Relaxed structures: Ca3Mg6Sb2PAs3

In Ca3Mg6Sb2PAs3, every P atom was replaced by N or Bi. Each began in the structure of Ca3Mg6Sb2PAs3, and the atoms and the lattice relaxed within its symmetry.

Ca3Mg6Sb2PAs3 (P31m), relaxed in BEEF-vdW (VASP):
{"group": "P31m", "cell": {"a": 7.755, "c": 7.317}, "sites": [["As", "3c", 0, 0.6695, 0.743], ["Ca", "3c", 0, 0.3167, 0.989], ["Mg", "1a", 0, 0, 0.6249], ["Mg", "2b", "1/3", "2/3", 0.6368], ["Mg", "3c", 0, 0.6858, 0.3685], ["P", "1a", 0, 0, 0.2527], ["Sb", "2b", "1/3", "2/3", 0.2372]]}

Ca3Mg6Sb2NAs3 (P31m), relaxed in PBEsol (VASP):
{"group": "P31m", "cell": {"a": 7.462, "c": 7.379}, "sites": [["As", "3c", 0, 0.3313, 0.2529], ["Ca", "3c", 0, 0.6568, 0.0299], ["Mg", "1a", 0, 0, 0.3689], ["Mg", "2b", "1/3", "2/3", 0.3763], ["Mg", "3c", 0, 0.2711, 0.6436], ["N", "1a", 0, 0, 0.6521], ["Sb", "2b", "1/3", "2/3", 0.76]]}

Ca3Mg6Sb2NAs3 (P31m), relaxed in r2SCAN (VASP):
{"group": "P31m", "cell": {"a": 7.483, "c": 7.466}, "sites": [["As", "3c", 0, 0.669, 0.2571], ["Ca", "3c", 0, 0.3456, 0.031], ["Mg", "1a", 0, 0, 0.3692], ["Mg", "2b", "1/3", "2/3", 0.3774], ["Mg", "3c", 0, 0.73, 0.6411], ["N", "1a", 0, 0, 0.6479], ["Sb", "2b", "1/3", "2/3", 0.7568]]}

Ca3Mg6Sb2NAs3 (P31m), relaxed in BEEF-vdW (VASP):
{"group": "P31m", "cell": {"a": 7.555, "c": 7.539}, "sites": [["As", "3c", 0, 0.3313, 0.2553], ["Ca", "3c", 0, 0.6548, 0.0314], ["Mg", "1a", 0, 0, 0.3687], ["Mg", "2b", "1/3", "2/3", 0.3778], ["Mg", "3c", 0, 0.2696, 0.6422], ["N", "1a", 0, 0, 0.6475], ["Sb", "2b", "1/3", "2/3", 0.7572]]}

Ca3Mg6BiSb2As3 (P31m), relaxed in PBEsol (VASP):
{"group": "P31m", "cell": {"a": 7.802, "c": 7.285}, "sites": [["As", "3c", 0, 0.6664, 0.253], ["Bi", "1a", 0, 0, 0.7701], ["Ca", "3c", 0, 0.3376, 0.0196], ["Mg", "1a", 0, 0, 0.3597], ["Mg", "2b", "1/3", "2/3", 0.362], ["Mg", "3c", 0, 0.6639, 0.6239], ["Sb", "2b", "1/3", "2/3", 0.7649]]}

Ca3Mg6BiSb2As3 (P31m), relaxed in r2SCAN (VASP):
{"group": "P31m", "cell": {"a": 7.826, "c": 7.38}, "sites": [["As", "3c", 0, 0.3337, 0.2578], ["Bi", "1a", 0, 0, 0.765], ["Ca", "3c", 0, 0.6629, 0.019], ["Mg", "1a", 0, 0, 0.3612], ["Mg", "2b", "1/3", "2/3", 0.3632], ["Mg", "3c", 0, 0.3359, 0.6232], ["Sb", "2b", "1/3", "2/3", 0.7602]]}

Ca3Mg6BiSb2As3 (P31m), relaxed in BEEF-vdW (VASP):
{"group": "P31m", "cell": {"a": 7.912, "c": 7.456}, "sites": [["As", "3c", 0, 0.6663, 0.2563], ["Bi", "1a", 0, 0, 0.7674], ["Ca", "3c", 0, 0.3388, 0.0193], ["Mg", "1a", 0, 0, 0.3622], ["Mg", "2b", "1/3", "2/3", 0.3643], ["Mg", "3c", 0, 0.6636, 0.6219], ["Sb", "2b", "1/3", "2/3", 0.7611]]}
